Trigonal Ce2SbBi from first principles

Ce2SbBi was derived from La2SbBi (R-3m; itself made from LaBi by substitution) by replacing La by Ce.

How was it computed?
We optimised the atoms and lattice with plane-wave PBEsol in VASP, keeping the symmetry. For comparison we relaxed it with the machine-learned potential PET-OMat-S.

Computing times, on virtual CPUs of a shared server
Method | k-points | One run
PBEsol (VASP) | 9×9×9 | 4.8 min on 4 CPUs
PET-OMat-S | n/a | under 1 s on 1 CPU
One run is the wall time to compute the 4-atom cell from scratch, at fixed geometry with those k-points, plus any analysis of its bands, orbitals and charges, which differs between methods.

The density of states is a broadened average over interpolated bands, and can be 20% or more from the value at the Fermi level itself. The orbitals' densities at the program's own Fermi level add up to more than the PBEsol density of states. Two such values in three are over 10% too low, and some by half. PBEsol: The 4f electrons are frozen in the core as in Lu3+, so there are no 4f levels or moments. The Fermi velocity is from interpolated bands, which at times puts it 10 to 20% too low. Bulk Ce2SbBi was computed with parallel spins. At its relaxed geometry under PBEsol, one antiparallel start ends about 20 meV per magnetic atom higher, and no other order was tried.

What does the calculation predict?
Property | PBEsol | PET-OMat-S
Formation energy (eV/atom) | −0.854 | −0.935
Spin moment per atom (μB) | 0.40 | n/a
Volume per atom (Å³) | 31.55 | 35.06
Bulk modulus (GPa) | n/a | 56
Density of states at E_F (states/eV per atom) | 3.37 | n/a
Mean Fermi velocity (10⁵ m/s) | 0.6 | n/a

It has no band gap in PBEsol, and the states at the Fermi level are mainly Ce f.

What is known of its stability?
At 0 K, PET-OMat-S finds no imaginary vibration in a supercell of 32 atoms.

Where are the atoms?
data_Ce2SbBi
_symmetry_space_group_name_H-M 'R-3m'
_symmetry_Int_Tables_number 166
_cell_length_a 4.466
_cell_length_b 4.466
_cell_length_c 21.916
_cell_angle_alpha 90
_cell_angle_beta 90
_cell_angle_gamma 120
loop_
_atom_site_label
_atom_site_fract_x
_atom_site_fract_y
_atom_site_fract_z
Sb1 0 0 0.5
Ce1 0 0 0.2479
Bi1 0 0 0